Relaxed structures: SnPt2Se6

A uniaxial stress strained SnPt2Se6 along [1-100]. Positive strain is tensile. Indices refer to the conventional cell of the ordered crystal (P-3m1). The atoms and the rest of the lattice relaxed, so that the only stress is the imposed one.

SnPt2Se6 (P-3m1), -0.8% uniaxial strain along [1-100], relaxed in PBE+D3(BJ) (VASP):
{"group": "C2/m", "cell": {"a": 6.524, "b": 3.806, "c": 15.665, "beta": 90.38}, "sites": [["Pt", "4i", 0.0004, 0, 0.6529], ["Se", "4i", 0.1666, 0.5, 0.4277], ["Se", "4i", 0.1673, 0.5, 0.7346], ["Se", "4i", 0.1674, 0.5, 0.1034], ["Sn", "2a", 0, 0, 0]]}

SnPt2Se6 (P-3m1), -1.6% uniaxial strain along [1-100], relaxed in PBE+D3(BJ) (VASP):
{"group": "C2/m", "cell": {"a": 6.472, "b": 3.816, "c": 15.73, "beta": 90.79}, "sites": [["Pt", "4i", 0.0008, 0, 0.6528], ["Se", "4i", 0.1666, 0.5, 0.4278], ["Se", "4i", 0.1679, 0.5, 0.7346], ["Se", "4i", 0.1681, 0.5, 0.1032], ["Sn", "2a", 0, 0, 0]]}

SnPt2Se6 (P-3m1), -2.4% uniaxial strain along [1-100], relaxed in PBE+D3(BJ) (VASP):
{"group": "C2/m", "cell": {"a": 6.42, "b": 3.827, "c": 15.804, "beta": 91.38}, "sites": [["Pt", "4i", 0.0023, 0, 0.6528], ["Se", "4i", 0.1661, 0.5, 0.4278], ["Se", "4i", 0.1693, 0.5, 0.1029], ["Se", "4i", 0.1702, 0.5, 0.7345], ["Sn", "2a", 0, 0, 0]]}

SnPt2Se6 (P-3m1), -2.4% uniaxial strain along [1-100], other dimensions held, relaxed in PBE+D3(BJ) (VASP):
{"group": "C2/m", "cell": {"a": 6.419, "b": 3.797, "c": 15.597, "beta": 90.0}, "sites": [["Pt", "4i", 0.0022, 0, 0.3466], ["Se", "4i", 0.1619, 0.5, 0.7364], ["Se", "4i", 0.1664, 0.5, 0.1043], ["Se", "4i", 0.1667, 0.5, 0.4285], ["Sn", "2a", 0, 0, 0]]}
